Relaxed structures: SiO2

A uniaxial stress strained SiO2 along [001]. Positive strain is tensile. The atoms and the rest of the lattice relaxed, so that the only stress is the imposed one.

SiO2 (Fddd), +1.2% uniaxial strain along [001], relaxed in PBEsol (VASP):
{"group": "Fddd", "origin": 2, "cell": {"a": 4.715, "b": 9.439, "c": 14.977}, "sites": [["O", "16d", 0, 0, 0.5], ["O", "16f", 0.125, 0.3109, 0.125], ["Si", "16g", 0.125, 0.125, 0.4381]]}

SiO2 (Fddd), +2.4% uniaxial strain along [001], relaxed in PBEsol (VASP):
{"group": "Fddd", "origin": 2, "cell": {"a": 4.691, "b": 9.394, "c": 15.155}, "sites": [["O", "16d", 0, 0, 0.5], ["O", "16f", 0.125, 0.311, 0.125], ["Si", "16g", 0.125, 0.125, 0.4381]]}

SiO2 (Fddd), +3.6% uniaxial strain along [001], relaxed in PBEsol (VASP):
{"group": "Fddd", "origin": 2, "cell": {"a": 4.668, "b": 9.349, "c": 15.332}, "sites": [["O", "16d", 0, 0, 0.5], ["O", "16f", 0.125, 0.311, 0.125], ["Si", "16g", 0.125, 0.125, 0.4381]]}

SiO2 (Fddd), +3.6% uniaxial strain along [001], other dimensions held, relaxed in PBEsol (VASP):
{"group": "Fddd", "origin": 2, "cell": {"a": 4.739, "b": 9.483, "c": 15.332}, "sites": [["O", "16d", 0, 0, 0.5], ["O", "16f", 0.125, 0.3147, 0.125], ["Si", "16g", 0.125, 0.125, 0.4385]]}
